Relaxed structures: SrAg2GeS4

Biaxial strain was applied to SrAg2GeS4 in the (100) plane. Positive strain is tensile. Indices refer to the conventional cell of the ordered crystal (Pmn21). The atoms and the rest of the lattice relaxed, so that the only stress is the imposed one.

SrAg2GeS4 (Pmn21), relaxed in HSE06 (VASP):
{"group": "Pmn2_1", "cell": {"a": 9.137, "b": 6.654, "c": 6.494}, "sites": [["Ag", "4b", 0.2478, 0.7981, 0.002], ["Ge", "2a", 0, 0.3093, 0.9921], ["S", "2a", 0, 0.2756, 0.6515], ["S", "2a", 0, 0.6356, 0.0681], ["S", "4b", 0.1991, 0.1679, 0.1155], ["Sr", "2a", 0, 0.7055, 0.5306]]}

SrAg2GeS4 (Pmn21), relaxed in PBEsol (VASP):
{"group": "Pmn2_1", "cell": {"a": 9.105, "b": 6.464, "c": 6.38}, "sites": [["Ag", "4b", 0.2483, 0.7896, 0.001], ["Ge", "2a", 0, 0.3059, 0.992], ["S", "2a", 0, 0.2696, 0.6434], ["S", "2a", 0, 0.643, 0.067], ["S", "4b", 0.1999, 0.1606, 0.1193], ["Sr", "2a", 0, 0.7191, 0.5341]]}

SrAg2GeS4 (Pmn21), relaxed in r2SCAN (VASP):
{"group": "Pmn2_1", "cell": {"a": 9.327, "b": 6.435, "c": 6.41}, "sites": [["Ag", "4b", 0.2499, 0.7855, 0.0042], ["Ge", "2a", 0, 0.3099, 0.9913], ["S", "2a", 0, 0.2745, 0.6446], ["S", "2a", 0, 0.6476, 0.0652], ["S", "4b", 0.1967, 0.1685, 0.1165], ["Sr", "2a", 0, 0.7378, 0.5348]]}

SrAg2GeS4 (Pmn21), -1.5% biaxial strain in the (100) plane, relaxed in HSE06 (VASP):
{"group": "Pmn2_1", "cell": {"a": 9.27, "b": 6.555, "c": 6.396}, "sites": [["Ag", "4b", 0.2482, 0.7936, 0.0046], ["Ge", "2a", 0, 0.3106, 0.991], ["S", "2a", 0, 0.2769, 0.6456], ["S", "2a", 0, 0.6414, 0.0669], ["S", "4b", 0.1976, 0.17, 0.1137], ["Sr", "2a", 0, 0.7214, 0.537]]}

SrAg2GeS4 (Pmn21), -1.5% biaxial strain in the (100) plane, relaxed in PBEsol (VASP):
{"group": "Pmn2_1", "cell": {"a": 9.237, "b": 6.367, "c": 6.284}, "sites": [["Ag", "4b", 0.2488, 0.7861, 0.0041], ["Ge", "2a", 0, 0.3083, 0.9911], ["S", "2a", 0, 0.2737, 0.6377], ["S", "2a", 0, 0.6497, 0.0666], ["S", "4b", 0.1986, 0.164, 0.1174], ["Sr", "2a", 0, 0.7379, 0.5387]]}

SrAg2GeS4 (Pmn21), -1.5% biaxial strain in the (100) plane, relaxed in r2SCAN (VASP):
{"group": "Pmn2_1", "cell": {"a": 9.449, "b": 6.339, "c": 6.313}, "sites": [["Ag", "4b", 0.2496, 0.218, 0.5075], ["Ge", "2a", 0, 0.3127, 0.9909], ["S", "2a", 0, 0.2773, 0.6395], ["S", "2a", 0, 0.6551, 0.0641], ["S", "4b", 0.1961, 0.1726, 0.1145], ["Sr", "2a", 0, 0.753, 0.5386]]}

SrAg2GeS4 (Pmn21), +1.5% biaxial strain in the (100) plane, relaxed in HSE06 (VASP):
{"group": "Pmn2_1", "cell": {"a": 8.994, "b": 6.754, "c": 6.591}, "sites": [["Ag", "4b", 0.247, 0.8021, 0.9997], ["Ge", "2a", 0, 0.3075, 0.9931], ["S", "2a", 0, 0.2747, 0.6573], ["S", "2a", 0, 0.6292, 0.0697], ["S", "4b", 0.201, 0.1659, 0.1171], ["Sr", "2a", 0, 0.6908, 0.5236]]}

SrAg2GeS4 (Pmn21), +1.5% biaxial strain in the (100) plane, relaxed in PBEsol (VASP):
{"group": "Pmn2_1", "cell": {"a": 8.965, "b": 6.561, "c": 6.476}, "sites": [["Ag", "4b", 0.2476, 0.7935, 0.9985], ["Ge", "2a", 0, 0.3039, 0.993], ["S", "2a", 0, 0.2665, 0.6493], ["S", "2a", 0, 0.6367, 0.0678], ["S", "4b", 0.2018, 0.1582, 0.1211], ["Sr", "2a", 0, 0.7014, 0.5281]]}

SrAg2GeS4 (Pmn21), +1.5% biaxial strain in the (100) plane, relaxed in r2SCAN (VASP):
{"group": "Pmn2_1", "cell": {"a": 9.196, "b": 6.532, "c": 6.505}, "sites": [["Ag", "4b", 0.2494, 0.79, 0.0013], ["Ge", "2a", 0, 0.3081, 0.9919], ["S", "2a", 0, 0.2725, 0.65], ["S", "2a", 0, 0.6412, 0.0664], ["S", "4b", 0.1979, 0.1656, 0.1183], ["Sr", "2a", 0, 0.7205, 0.5297]]}

SrAg2GeS4 (Pmn21), +3% biaxial strain in the (100) plane, relaxed in HSE06 (VASP):
{"group": "Pmn2_1", "cell": {"a": 8.85, "b": 6.854, "c": 6.688}, "sites": [["Ag", "4b", 0.2466, 0.807, 0.9977], ["Ge", "2a", 0, 0.3068, 0.9943], ["S", "2a", 0, 0.2745, 0.6632], ["S", "2a", 0, 0.624, 0.071], ["S", "4b", 0.2033, 0.165, 0.1185], ["Sr", "2a", 0, 0.6774, 0.5163]]}

SrAg2GeS4 (Pmn21), +3% biaxial strain in the (100) plane, relaxed in PBEsol (VASP):
{"group": "Pmn2_1", "cell": {"a": 8.822, "b": 6.658, "c": 6.571}, "sites": [["Ag", "4b", 0.2471, 0.7984, 0.9964], ["Ge", "2a", 0, 0.3029, 0.9941], ["S", "2a", 0, 0.2652, 0.6553], ["S", "2a", 0, 0.6316, 0.0686], ["S", "4b", 0.204, 0.157, 0.1227], ["Sr", "2a", 0, 0.686, 0.521]]}

SrAg2GeS4 (Pmn21), +3% biaxial strain in the (100) plane, relaxed in r2SCAN (VASP):
{"group": "Pmn2_1", "cell": {"a": 9.058, "b": 6.629, "c": 6.601}, "sites": [["Ag", "4b", 0.249, 0.7952, 0.9987], ["Ge", "2a", 0, 0.3072, 0.9931], ["S", "2a", 0, 0.271, 0.656], ["S", "2a", 0, 0.6358, 0.0676], ["S", "4b", 0.1998, 0.1642, 0.1198], ["Sr", "2a", 0, 0.7036, 0.5236]]}

SrAg2GeS4 (Pmn21), +3% biaxial strain in the (100) plane, other dimensions held, relaxed in HSE06 (VASP):
{"group": "Pmn2_1", "cell": {"a": 9.136, "b": 6.854, "c": 6.688}, "sites": [["Ag", "4b", 0.2477, 0.8091, 0.0005], ["Ge", "2a", 0, 0.3102, 0.9933], ["S", "2a", 0, 0.275, 0.6606], ["S", "2a", 0, 0.6297, 0.0671], ["S", "4b", 0.2003, 0.1713, 0.1164], ["Sr", "2a", 0, 0.6848, 0.5223]]}

SrAg2GeS4 (Pmn21), +3% biaxial strain in the (100) plane, other dimensions held, relaxed in PBEsol (VASP):
{"group": "Pmn2_1", "cell": {"a": 9.104, "b": 6.658, "c": 6.571}, "sites": [["Ag", "4b", 0.2484, 0.8036, 0.0001], ["Ge", "2a", 0, 0.308, 0.9928], ["S", "2a", 0, 0.2678, 0.6521], ["S", "2a", 0, 0.6395, 0.0633], ["S", "4b", 0.2009, 0.1647, 0.1213], ["Sr", "2a", 0, 0.6969, 0.5263]]}

SrAg2GeS4 (Pmn21), +3% biaxial strain in the (100) plane, other dimensions held, relaxed in r2SCAN (VASP):
{"group": "Pmn2_1", "cell": {"a": 9.327, "b": 6.629, "c": 6.601}, "sites": [["Ag", "4b", 0.2495, 0.8001, 0.0021], ["Ge", "2a", 0, 0.3108, 0.9918], ["S", "2a", 0, 0.2704, 0.6534], ["S", "2a", 0, 0.6423, 0.0621], ["S", "4b", 0.1975, 0.1718, 0.1179], ["Sr", "2a", 0, 0.7108, 0.53]]}
